Relaxed structures: Fe3PdN

Biaxial strain was applied to Fe3PdN in the (001) plane. Positive strain is tensile. Indices refer to the conventional cell of the ordered crystal (Pm-3m). The atoms and the rest of the lattice relaxed, so that the only stress is the imposed one.

Fe3PdN (Pm-3m), -1.5% biaxial strain in the (001) plane, spin-polarized, relaxed in PBEsol (VASP):
{"group": "P4/mmm", "cell": {"a": 3.742, "c": 3.844}, "sites": [["Fe", "1c", 0.5, 0.5, 0], ["Fe", "2e", 0, 0.5, 0.5], ["N", "1d", 0.5, 0.5, 0.5], ["Pd", "1a", 0, 0, 0]]}

Fe3PdN (Pm-3m), +1.5% biaxial strain in the (001) plane, spin-polarized, relaxed in PBEsol (VASP):
{"group": "P4/mmm", "cell": {"a": 3.856, "c": 3.758}, "sites": [["Fe", "1c", 0.5, 0.5, 0], ["Fe", "2e", 0, 0.5, 0.5], ["N", "1d", 0.5, 0.5, 0.5], ["Pd", "1a", 0, 0, 0]]}

Fe3PdN (Pm-3m), +3% biaxial strain in the (001) plane, spin-polarized, relaxed in PBEsol (VASP):
{"group": "P4/mmm", "cell": {"a": 3.913, "c": 3.718}, "sites": [["Fe", "1c", 0.5, 0.5, 0], ["Fe", "2e", 0, 0.5, 0.5], ["N", "1d", 0.5, 0.5, 0.5], ["Pd", "1a", 0, 0, 0]]}

Fe3PdN (Pm-3m), +3% biaxial strain in the (001) plane, other dimensions held, spin-polarized, relaxed in PBEsol (VASP):
{"group": "P4/mmm", "cell": {"a": 3.913, "c": 3.799}, "sites": [["Fe", "1c", 0.5, 0.5, 0], ["Fe", "2e", 0, 0.5, 0.5], ["N", "1d", 0.5, 0.5, 0.5], ["Pd", "1a", 0, 0, 0]]}
